Relaxed structures: Y5Si3

In Y5Si3, one Y atom in 20 (15-fold site) was replaced by Cr or Pd. All runs used one cell of 32 atoms, in which the atoms and the lattice relaxed.

Cr substituting for Y (15-fold site) in Y5Si3 (P63/mcm), 1 in 20, spin-polarized, relaxed in PBEsol:
{"group": "Amm2", "cell": {"a": 12.567, "b": 14.327, "c": 8.35}, "sites": [["Cr", "2a", 0, 0, 0.2484], ["Si", "2a", 0, 0, 0.6047], ["Si", "2b", 0.5, 0, 0.604], ["Si", "4c", 0.2583, 0, 0.3979], ["Si", "4d", 0, 0.1873, 0.1954], ["Si", "4e", 0.5, 0.1978, 0.1996], ["Si", "8f", 0.2478, 0.1973, 0.8036], ["Y", "2b", 0.5, 0, 0.2446], ["Y", "4c", 0.2541, 0, 0.753], ["Y", "4d", 0, 0.1239, 0.8757], ["Y", "4e", 0.5, 0.1214, 0.8795], ["Y", "8f", 0.1238, 0.1618, 0.4964], ["Y", "8f", 0.244, 0.1214, 0.1238], ["Y", "8f", 0.3748, 0.1696, 0.5003]]}

Pd substituting for Y (15-fold site) in Y5Si3 (P63/mcm), 1 in 20, relaxed in PBEsol:
{"group": "Amm2", "cell": {"a": 12.593, "b": 14.216, "c": 8.388}, "sites": [["Pd", "2b", 0.5, 0, 0.207], ["Si", "2a", 0, 0, 0.6052], ["Si", "2b", 0.5, 0, 0.6241], ["Si", "4c", 0.2322, 0, 0.3998], ["Si", "4d", 0, 0.198, 0.2027], ["Si", "4e", 0.5, 0.1828, 0.1936], ["Si", "8f", 0.2552, 0.1975, 0.8052], ["Y", "2a", 0, 0, 0.248], ["Y", "4c", 0.2442, 0, 0.752], ["Y", "4d", 0, 0.1209, 0.8815], ["Y", "4e", 0.5, 0.1292, 0.8753], ["Y", "8f", 0.1254, 0.1726, 0.5023], ["Y", "8f", 0.2596, 0.1216, 0.1257], ["Y", "8f", 0.3764, 0.1542, 0.4932]]}
